Y3Al2GaO9 (P-3m1)

Y3Al2GaO9 was modelled from LaAlO3 (Pm-3m) by replacing 33.3% of the Al by Ga in an ordered pattern, then replacing La by Y.

Method
VASP relaxed the cell in PBE, with PBE PAW potentials (O, Al, Ga_d, Y_sv), a 520 eV cutoff, Gaussian smearing of 0.1 eV. That geometry also served for the hybrid HSE06@PBE (GPAW). A copy was also relaxed with the machine-learned potential MACE-MPA-0.

Computing times, on virtual CPUs of a shared server
Method | k-points | One run
PBE (VASP) | 7×7×5 | not given
HSE06@PBE (GPAW) | 4×4×3 | 4.2 min on 6 CPUs
MACE-MPA-0 | n/a | under 1 s on 1 CPU
One run is the wall time to compute the 15-atom cell from scratch, at fixed geometry with those k-points, plus any analysis of its bands, orbitals and charges, which differs between methods.

A machine-learned potential finds that this structure, once disturbed, distorts and gains at least 80 meV per atom.

Structure
The crystal is trigonal (P-3m1). Its primitive cell in extended XYZ format, in Å:
15
Lattice="-2.6534 -3.7525 2.6534 2.6534 3.7525 2.6534 -5.3122 3.7563 0" pbc="T T T"
O -3.949 3.748 3.956
O -1.363 0.009 1.351
O -1.329 3.754 1.327
O -2.666 -1.833 2.653
O -2.656 1.878 2.653
O -2.647 5.589 2.653
O -3.949 3.748 1.351
O -1.363 0.009 3.956
O -3.983 0.002 1.327
Ga 0 0 0
Al -2.678 0.018 2.653
Al -2.634 3.739 2.653
Y -5.305 1.875 2.653
Y -0.008 1.882 2.653
Y -2.656 1.878 0

Properties
Method | Band gap (eV) | Formation energy (eV/atom) | Volume per atom (Å³) | Harmonic-mean electron mass (m_e)
PBE | 2.80 | −2.943 | 10.58 | 0.481
HSE06@PBE | 4.63 | n/a | n/a | n/a
MACE-MPA-0 | n/a | −3.084 | 10.61 | n/a

In PBE the gap is indirect; the valence edge is mainly O p; the conduction edge is mainly Y d.

Stability
At 0 K, MACE-MPA-0 finds it unstable, with imaginary vibration at the zone centre (down to 228i cm⁻¹).